Hexagonal Zr4O2SbS from first principles

This crystal was built from Zr4C2SbS (P-6m2) by replacing C by O.

How was it computed?
The geometry is from r2SCAN (500 eV cutoff) under symmetry constraints. Values from PBEsol follow a separate relaxation.

Computing times, on virtual CPUs of a shared AMD EPYC server
Method | k-points | One run
r2SCAN | 12×12×3 | 57 s on 1 CPU
PBEsol | 12×12×3 | 29 s on 1 CPU
r2SCAN+SOC | 12×12×3 | 2 min on 1 CPU
HSE06 | 10×10×3 | 56 s on 4 CPUs
One run is the wall time to compute the 8-atom cell from scratch, at fixed geometry with those k-points, plus any analysis of its bands, orbitals and charges, which differs between methods.

The formation energy's elemental references include the S8 molecule. The resistivity is only the part that phonons cause in a perfect, ordered crystal, by the Boltzmann equation with harmonic phonons and no thermal expansion. In tests, half of 74 compounds measured 1.1 to 2 times r2SCAN's value, or 1.2 to 2.1 times PBEsol's, in part from their defects. A quarter measured more, carbides often several times as much, and a few about a third less than was computed. Oxides are less sure: in IrO₂, both functionals give only about a quarter of a clean crystal's value. With a mean free path under about 3 nm a real metal's resistivity begins to saturate. That is left out, and may be why PBEsol puts titanium's and vanadium's about 25% high. The mean over directions is the inverse of the mean conductivity, and is near a polycrystal's value.

Where are the atoms?
{"space_group": "P-6m2 (No. 187)", "abc_angstrom": [3.468, 3.468, 12.466], "angles": [90, 90, 120], "sites": [["O", "2h", 0.3333, 0.6667, 0.2643], ["S", "1b", 0, 0, 0.5], ["Zr", "2i", 0.6667, 0.3333, 0.3578], ["Zr", "2g", 0, 0, 0.175], ["Sb", "1e", 0.6667, 0.3333, 0]]}

What does the calculation predict?
Method | Formation energy (eV/atom) | Volume per atom (Å³) | Resistivity from phonons at 300 K (mean over directions), in μΩ cm | Bulk modulus (GPa)
r2SCAN | −1.777 | 16.23 | n/a | n/a
PBEsol | −1.770 | 15.71 | 97.5 | 158

It has no band gap in r2SCAN, and the states at the Fermi level are mainly Zr d. It has none in HSE06 either.

What is known of its stability?
At 0 K, r2SCAN finds an imaginary vibration in a supercell of 256 atoms, which may only come from too few k-points, though PBEsol finds no imaginary vibration in a supercell of 256 atoms.